Relaxed structures: TiNi2Sn

In TiNi2Sn, every Sn atom was replaced by Si, In or Pb. Each began in the structure of TiNi2Sn, and the atoms and the lattice relaxed within its symmetry.

TiNi2Sn (Fm-3m), relaxed in optB88-vdW (VASP):
{"group": "Fm-3m", "cell": {"a": 6.114}, "sites": [["Ni", "8c", 0.25, 0.25, 0.25], ["Sn", "4b", 0, 0, 0.5], ["Ti", "4a", 0, 0, 0]]}

TiNi2Sn (Fm-3m), relaxed in OFR2 (VASP):
{"group": "Fm-3m", "cell": {"a": 6.046}, "sites": [["Ni", "8c", 0.25, 0.25, 0.25], ["Sn", "4b", 0, 0, 0.5], ["Ti", "4a", 0, 0, 0]]}

TiNi2Si (Fm-3m), relaxed in PBEsol (our DFT code):
{"group": "Fm-3m", "cell": {"a": 5.728}, "sites": [["Ni", "8c", 0.25, 0.25, 0.25], ["Si", "4b", 0, 0, 0.5], ["Ti", "4a", 0, 0, 0]]}

TiNi2Si (Fm-3m), relaxed in optB88-vdW (VASP):
{"group": "Fm-3m", "cell": {"a": 5.794}, "sites": [["Ni", "8c", 0.25, 0.25, 0.25], ["Si", "4b", 0, 0, 0.5], ["Ti", "4a", 0, 0, 0]]}

TiNi2Si (Fm-3m), relaxed in r2SCAN+rVV10 (our DFT code):
{"group": "Fm-3m", "cell": {"a": 5.73}, "sites": [["Ni", "8c", 0.25, 0.25, 0.25], ["Si", "4b", 0, 0, 0.5], ["Ti", "4a", 0, 0, 0]]}

TiNi2Si (Fm-3m), relaxed in OFR2 (VASP):
{"group": "Fm-3m", "cell": {"a": 5.73}, "sites": [["Ni", "8c", 0.25, 0.25, 0.25], ["Si", "4b", 0, 0, 0.5], ["Ti", "4a", 0, 0, 0]]}

TiNi2Si (Fm-3m), relaxed in HSE06 (our DFT code):
{"group": "Fm-3m", "cell": {"a": 5.742}, "sites": [["Ni", "8c", 0.25, 0.25, 0.25], ["Si", "4b", 0, 0, 0.5], ["Ti", "4a", 0, 0, 0]]}

TiNi2In (Fm-3m), relaxed in optB88-vdW (VASP):
{"group": "Fm-3m", "cell": {"a": 6.11}, "sites": [["In", "4b", 0, 0, 0.5], ["Ni", "8c", 0.25, 0.25, 0.25], ["Ti", "4a", 0, 0, 0]]}

TiNi2In (Fm-3m), relaxed in OFR2 (VASP):
{"group": "Fm-3m", "cell": {"a": 6.043}, "sites": [["In", "4b", 0, 0, 0.5], ["Ni", "8c", 0.25, 0.25, 0.25], ["Ti", "4a", 0, 0, 0]]}

TiNi2Pb (Fm-3m), unstable to distortion according to a learned potential, relaxed in PBEsol (our DFT code):
{"group": "Fm-3m", "cell": {"a": 6.133}, "sites": [["Ni", "8c", 0.25, 0.25, 0.25], ["Pb", "4b", 0, 0, 0.5], ["Ti", "4a", 0, 0, 0]]}

TiNi2Pb (Fm-3m), unstable to distortion according to a learned potential, relaxed in optB88-vdW (VASP):
{"group": "Fm-3m", "cell": {"a": 6.215}, "sites": [["Ni", "8c", 0.25, 0.25, 0.25], ["Pb", "4b", 0, 0, 0.5], ["Ti", "4a", 0, 0, 0]]}

TiNi2Pb (Fm-3m), unstable to distortion according to a learned potential, relaxed in r2SCAN+rVV10 (our DFT code):
{"group": "Fm-3m", "cell": {"a": 6.139}, "sites": [["Ni", "8c", 0.25, 0.25, 0.25], ["Pb", "4b", 0, 0, 0.5], ["Ti", "4a", 0, 0, 0]]}

TiNi2Pb (Fm-3m), unstable to distortion according to a learned potential, relaxed in OFR2 (VASP):
{"group": "Fm-3m", "cell": {"a": 6.138}, "sites": [["Ni", "8c", 0.25, 0.25, 0.25], ["Pb", "4b", 0, 0, 0.5], ["Ti", "4a", 0, 0, 0]]}

TiNi2Pb (Fm-3m), unstable to distortion according to a learned potential, relaxed in HSE06 (our DFT code):
{"group": "Fm-3m", "cell": {"a": 6.145}, "sites": [["Ni", "8c", 0.25, 0.25, 0.25], ["Pb", "4b", 0, 0, 0.5], ["Ti", "4a", 0, 0, 0]]}

TiNi2Pb (Fm-3m), unstable to distortion according to a learned potential, relaxed in LDA (CP2K):
{"group": "Fm-3m", "cell": {"a": 6.049}, "sites": [["Ni", "8c", 0.25, 0.25, 0.25], ["Pb", "4b", 0, 0, 0.5], ["Ti", "4a", 0, 0, 0]]}

TiNi2Pb (Fm-3m), held on the lattice of TiNi2Sn, spin-polarized, relaxed in r2SCAN (our DFT code):
{"group": "Fm-3m", "cell": {"a": 6.067}, "sites": [["Ni", "8c", 0.25, 0.25, 0.25], ["Pb", "4b", 0, 0, 0.5], ["Ti", "4a", 0, 0, 0]]}

TiNi2Pb (Fm-3m), held on the lattice of TiNi2Sn, spin-polarized, relaxed in PBEsol (our DFT code):
{"group": "Fm-3m", "cell": {"a": 6.039}, "sites": [["Ni", "8c", 0.25, 0.25, 0.25], ["Pb", "4b", 0, 0, 0.5], ["Ti", "4a", 0, 0, 0]]}

TiNi2Pb (Fm-3m), held on the lattice of TiNi2Sn, spin-polarized, relaxed in optB88-vdW (VASP):
{"group": "Fm-3m", "cell": {"a": 6.114}, "sites": [["Ni", "8c", 0.25, 0.25, 0.25], ["Pb", "4b", 0, 0, 0.5], ["Ti", "4a", 0, 0, 0]]}

TiNi2Pb (Fm-3m), held on the lattice of TiNi2Sn, spin-polarized, relaxed in r2SCAN+rVV10 (our DFT code):
{"group": "Fm-3m", "cell": {"a": 6.047}, "sites": [["Ni", "8c", 0.25, 0.25, 0.25], ["Pb", "4b", 0, 0, 0.5], ["Ti", "4a", 0, 0, 0]]}

TiNi2Pb (Fm-3m), held on the lattice of TiNi2Sn, spin-polarized, relaxed in OFR2 (VASP):
{"group": "Fm-3m", "cell": {"a": 6.046}, "sites": [["Ni", "8c", 0.25, 0.25, 0.25], ["Pb", "4b", 0, 0, 0.5], ["Ti", "4a", 0, 0, 0]]}
